Relaxed structures: MoIr

Biaxial strain was applied to MoIr in the (0001) plane. Positive strain is tensile. Indices refer to the conventional cell of the ordered crystal (R-3m). On the cubic axes of the simpler crystal in which Ir and Mo aren't told apart, (0001) is of the type {111}. The atoms and the rest of the lattice relaxed, so that the only stress is the imposed one.

MoIr (R-3m), +1.5% biaxial strain in the (0001) plane, relaxed in PBEsol (VASP):
{"group": "R-3m", "cell": {"a": 2.773, "c": 13.448}, "sites": [["Ir", "3b", 0, 0, 0.5], ["Mo", "3a", 0, 0, 0]]}

MoIr (R-3m), +3% biaxial strain in the (0001) plane, relaxed in PBEsol (VASP):
{"group": "R-3m", "cell": {"a": 2.814, "c": 13.341}, "sites": [["Ir", "3b", 0, 0, 0.5], ["Mo", "3a", 0, 0, 0]]}

MoIr (R-3m), +4.5% biaxial strain in the (0001) plane, relaxed in PBEsol (VASP):
{"group": "R-3m", "cell": {"a": 2.855, "c": 13.243}, "sites": [["Ir", "3b", 0, 0, 0.5], ["Mo", "3a", 0, 0, 0]]}

MoIr (R-3m), +4.5% biaxial strain in the (0001) plane, other dimensions held, relaxed in PBEsol (VASP):
{"group": "R-3m", "cell": {"a": 2.855, "c": 13.562}, "sites": [["Ir", "3b", 0, 0, 0.5], ["Mo", "3a", 0, 0, 0]]}
